Relaxed structures: MgZrRhZn

In MgZrRhZn, one Mg atom in 8 was replaced by Ca, Cd or Sn. All runs used one cell of 32 atoms, in which the atoms and the lattice relaxed.

MgZrRhZn (F-43m), relaxed in PBEsol (VASP):
{"group": "F-43m", "cell": {"a": 6.42}, "sites": [["Mg", "4a", 0, 0, 0], ["Rh", "4d", 0.25, 0.25, 0.75], ["Zn", "4c", 0.25, 0.25, 0.25], ["Zr", "4b", 0, 0, 0.5]]}

Ca substituting for Mg in MgZrRhZn (F-43m), 1 in 8, relaxed in r2SCAN (VASP):
{"group": "F-43m", "cell": {"a": 12.986}, "sites": [["Ca", "4a", 0, 0, 0], ["Mg", "4b", 0, 0, 0.5], ["Mg", "24g", 0.0005, 0.25, 0.75], ["Rh", "16e", 0.1249, 0.1249, 0.6249], ["Rh", "16e", 0.1269, 0.1269, 0.1269], ["Zn", "16e", 0.1245, 0.1245, 0.3755], ["Zn", "16e", 0.1296, 0.1296, 0.8704], ["Zr", "4c", 0.25, 0.25, 0.25], ["Zr", "4d", 0.25, 0.25, 0.75], ["Zr", "24f", 0, 0, 0.2523]]}

Ca substituting for Mg in MgZrRhZn (F-43m), 1 in 8, relaxed in PBEsol (VASP):
{"group": "F-43m", "cell": {"a": 12.907}, "sites": [["Ca", "4a", 0, 0, 0], ["Mg", "4b", 0, 0, 0.5], ["Mg", "24g", 0.0003, 0.25, 0.75], ["Rh", "16e", 0.125, 0.125, 0.625], ["Rh", "16e", 0.1265, 0.1265, 0.1265], ["Zn", "16e", 0.1245, 0.1245, 0.3755], ["Zn", "16e", 0.1292, 0.1292, 0.8708], ["Zr", "4c", 0.25, 0.25, 0.25], ["Zr", "4d", 0.25, 0.25, 0.75], ["Zr", "24f", 0, 0, 0.2521]]}

Cd substituting for Mg in MgZrRhZn (F-43m), 1 in 8, relaxed in r2SCAN (VASP):
{"group": "F-43m", "cell": {"a": 12.924}, "sites": [["Cd", "4a", 0, 0, 0], ["Mg", "4b", 0, 0, 0.5], ["Mg", "24g", 0.0001, 0.25, 0.25], ["Rh", "16e", 0.1248, 0.1248, 0.6248], ["Rh", "16e", 0.1278, 0.1278, 0.1278], ["Zn", "16e", 0.1251, 0.1251, 0.3749], ["Zn", "16e", 0.1259, 0.1259, 0.8741], ["Zr", "4c", 0.25, 0.25, 0.25], ["Zr", "4d", 0.25, 0.25, 0.75], ["Zr", "24f", 0, 0, 0.2495]]}

Cd substituting for Mg in MgZrRhZn (F-43m), 1 in 8, relaxed in PBEsol (VASP):
{"group": "F-43m", "cell": {"a": 12.848}, "sites": [["Cd", "4a", 0, 0, 0], ["Mg", "4b", 0, 0, 0.5], ["Mg", "24g", 0.0001, 0.25, 0.25], ["Rh", "16e", 0.1248, 0.1248, 0.6248], ["Rh", "16e", 0.1276, 0.1276, 0.1276], ["Zn", "16e", 0.1252, 0.1252, 0.3748], ["Zn", "16e", 0.1258, 0.1258, 0.8742], ["Zr", "4c", 0.25, 0.25, 0.25], ["Zr", "4d", 0.25, 0.25, 0.75], ["Zr", "24f", 0, 0, 0.2494]]}

Sn substituting for Mg in MgZrRhZn (F-43m), 1 in 8, relaxed in r2SCAN (VASP):
{"group": "F-43m", "cell": {"a": 12.929}, "sites": [["Mg", "4b", 0, 0, 0.5], ["Mg", "24g", 0.0012, 0.25, 0.25], ["Rh", "16e", 0.1249, 0.1249, 0.1249], ["Rh", "16e", 0.1252, 0.1252, 0.6252], ["Sn", "4a", 0, 0, 0], ["Zn", "16e", 0.1254, 0.1254, 0.3746], ["Zn", "16e", 0.1283, 0.1283, 0.8717], ["Zr", "4c", 0.25, 0.25, 0.25], ["Zr", "4d", 0.25, 0.25, 0.75], ["Zr", "24f", 0, 0, 0.2498]]}

Sn substituting for Mg in MgZrRhZn (F-43m), 1 in 8, relaxed in PBEsol (VASP):
{"group": "F-43m", "cell": {"a": 12.855}, "sites": [["Mg", "4b", 0, 0, 0.5], ["Mg", "24g", 0.0012, 0.25, 0.25], ["Rh", "16e", 0.1247, 0.1247, 0.1247], ["Rh", "16e", 0.1252, 0.1252, 0.6252], ["Sn", "4a", 0, 0, 0], ["Zn", "16e", 0.1254, 0.1254, 0.3746], ["Zn", "16e", 0.1283, 0.1283, 0.8717], ["Zr", "4c", 0.25, 0.25, 0.25], ["Zr", "4d", 0.25, 0.25, 0.75], ["Zr", "24f", 0, 0, 0.2496]]}
